Crystal record: CdCuPb2O4 (I4mm)

CdCuPb2O4 was built from CdSnO2 (P4mm; itself made from SnO by substitution) by replacing Sn by Pb, then replacing 50% of the Cd by Mg in an ordered pattern, then replacing Mg by Cu.

r2SCAN+rVV10: meta-GGA DFT (our DFT code), gave the structure
rVV10: plane-wave DFT (our DFT code), relaxed for itself

Computing times, on virtual CPUs of a shared Intel Xeon (Granite Rapids) server
Method | k-points | One run
r2SCAN+rVV10 (our DFT code) | 5×5×5 | 2.1 min on 6 CPUs
r2SCAN+rVV10 (VASP) | 5×5×5 | not given
rVV10 (our DFT code) | 5×5×5 | 4 min on 2 CPUs
One run is the wall time to compute the 24-atom cell from scratch, at fixed geometry with those k-points, plus any analysis of its bands, orbitals and charges, which differs between methods.

A machine-learned potential finds that this structure, once disturbed, distorts and gains at least 32 meV per atom. The density of states is a broadened average over interpolated bands, and can be 20% or more from the value at the Fermi level itself.

data_CdCuPb2O4
_symmetry_space_group_name_H-M 'I4mm'
_symmetry_Int_Tables_number 107
_cell_length_a 5.616
_cell_length_b 5.616
_cell_length_c 25.312
_cell_angle_alpha 90
_cell_angle_beta 90
_cell_angle_gamma 90
loop_
_atom_site_label
_atom_site_fract_x
_atom_site_fract_y
_atom_site_fract_z
O1 0.2493 0.2493 0.0059
O2 0.2504 0.2504 0.1666
O3 0.2356 0.2356 0.3334
Cu1 0 0.5 0.0152
Cu2 0 0 0.3253
Cd1 0 0 0.8027
Cd2 0 0.5 0.3689
Pb1 0 0 0.1181
Pb2 0 0 0.6179
Pb3 0 0.5 0.2127
Pb4 0 0 0.4594
Pb5 0 0 0.9591

Formation energy (eV/atom): r2SCAN+rVV10 gives −0.956, rVV10 gives −0.930
Volume per atom (Å³): r2SCAN+rVV10 gives 16.63, rVV10 gives 17.40
Density of states within 0.4 eV of E_F (states/eV per atom): r2SCAN+rVV10 gives 0.19, rVV10 gives 0.24

It has no band gap in r2SCAN+rVV10, and the states at the Fermi level are mainly O p and Cu d.